Relaxed structures: MgSc3O

In MgSc3O, every O atom was replaced by S or Se. Each began in the structure of MgSc3O, and the atoms and the lattice relaxed within its symmetry.

MgSc3S (Cmcm), relaxed in PBEsol (GPAW):
{"group": "Cmcm", "cell": {"a": 3.548, "b": 12.266, "c": 9.874}, "sites": [["Mg", "4c", 0, 0.2555, 0.25], ["S", "4a", 0, 0, 0], ["Sc", "4c", 0, 0.0316, 0.75], ["Sc", "8f", 0, 0.3624, 0.5388]]}

MgSc3Se (Cmcm), relaxed in PBEsol (GPAW):
{"group": "Cmcm", "cell": {"a": 3.66, "b": 12.325, "c": 10.149}, "sites": [["Mg", "4c", 0, 0.2554, 0.25], ["Sc", "4c", 0, 0.0374, 0.75], ["Sc", "8f", 0, 0.3552, 0.5433], ["Se", "4a", 0, 0, 0]]}
